Relaxed structures: HfZrPtS6

One point defect at a time was put into a sheet of HfZrPtS6: S-on-Pt antisite; Hf-on-Pt antisite; Hf vacancy. The perfect cell has 36 atoms. Its lattice was held, and the atoms relaxed.

A neutral S-on-Pt antisite in a sheet of HfZrPtS6, 36-atom cell, relaxed in PBE (VASP):
36
Lattice="12.3507 0 0 -6.1753 10.696 0 0 0 15.8545" pbc="T T F"
S 5.108 1.629 6.433
S 8.385 3.607 6.433
S 5.034 5.456 6.433
S 8.15 0.051 6.463
S -0.949 1.663 6.453
S 2.146 3.611 6.463
S -1.099 5.294 6.491
S 8.231 7.031 6.463
S 2.14 7.095 6.491
S -1.04 9 6.491
S 5.21 9.041 6.453
S -4.259 10.685 6.453
S -6.175 10.695 7.403
Zr 6.176 3.564 7.724
Hf 0 7.13 7.815
Pt -3.085 5.347 7.908
Pt 3.087 5.349 7.908
Pt -0.001 10.693 7.908
Hf 3.112 1.805 8.046
Hf 9.232 1.791 8.046
Hf 6.184 7.097 8.046
Zr 0.181 3.609 8.063
Zr -3.138 8.734 8.063
Zr 2.959 9.046 8.063
S 7.078 1.756 9.336
S 4.159 3.687 9.336
S 7.29 5.25 9.336
S 10.222 0.043 9.434
S 1.103 1.821 9.434
S -2.087 3.669 9.351
S 1.168 5.477 9.411
S -2.014 6.944 9.411
S 4.041 7.052 9.351
S 7.202 8.829 9.434
S 0.848 8.967 9.411
S -1.953 10.668 9.351

A neutral Hf-on-Pt antisite in a sheet of HfZrPtS6, 36-atom cell, relaxed in PBE (VASP):
36
Lattice="12.3507 0 0 -6.1753 10.696 0 0 0 15.8545" pbc="T T F"
S 2.068 0.012 6.455
S 8.131 0.019 6.471
S 5.198 1.693 6.47
S 11.306 1.785 6.455
S 2.126 3.645 6.471
S 8.286 3.655 6.47
S 5.042 5.348 6.47
S -1.129 5.387 6.463
S 2.074 7.025 6.463
S 8.269 7.032 6.471
S 5.152 8.899 6.455
S -0.946 8.98 6.463
Hf 0 0 7.927
Hf 3.115 1.798 7.927
Hf 9.236 1.798 7.927
Zr 0 3.613 7.927
Zr 6.175 3.565 7.927
Pt -3.084 5.35 7.927
Pt 3.084 5.35 7.927
Hf 0 7.131 7.927
Hf 6.175 7.099 7.927
Zr -3.047 8.89 7.927
Zr 3.047 8.89 7.927
Pt 0 10.692 7.927
S 4.22 0.019 9.384
S 10.282 0.012 9.399
S 7.153 1.693 9.384
S 1.045 1.785 9.399
S 10.224 3.645 9.384
S 4.065 3.655 9.384
S 7.308 5.348 9.384
S 1.129 5.387 9.391
S -2.074 7.025 9.391
S 4.082 7.032 9.384
S 7.199 8.899 9.399
S 0.946 8.98 9.391

A neutral Hf vacancy in a sheet of HfZrPtS6, 36-atom cell, relaxed in PBE (VASP):
35
Lattice="12.3507 0 0 -6.1753 10.696 0 0 0 15.8545" pbc="T T F"
S 2.026 0.166 6.443
S 5.019 1.672 6.443
S 2.218 3.511 6.443
S -0.97 1.707 6.475
S 8.245 3.653 6.492
S -1.11 5.314 6.492
S 5.051 5.335 6.475
S -4.047 7.078 6.492
S -0.993 9.003 6.475
S 8.047 0.032 6.554
S 2.124 6.953 6.554
S 5.267 9.059 6.554
Pt 0.173 0.1 7.927
Pt 6.002 0.1 7.927
Hf 9.263 1.889 7.927
Zr 0.212 3.443 7.927
Zr 5.964 3.443 7.927
Pt 3.088 5.148 7.927
Pt -3.088 5.348 7.927
Hf -0.092 7.078 7.927
Hf 6.267 7.078 7.927
Zr 3.088 8.913 7.927
Zr -3.088 9.158 7.927
S 10.479 0.032 9.3
S 4.051 6.953 9.3
S 0.908 9.059 9.3
S 4.149 0.166 9.412
S 1.156 1.672 9.412
S 7.145 1.707 9.379
S 3.957 3.511 9.412
S -2.069 3.653 9.362
S 1.125 5.335 9.379
S 7.286 5.314 9.362
S -2.129 7.078 9.362
S -5.182 9.003 9.379
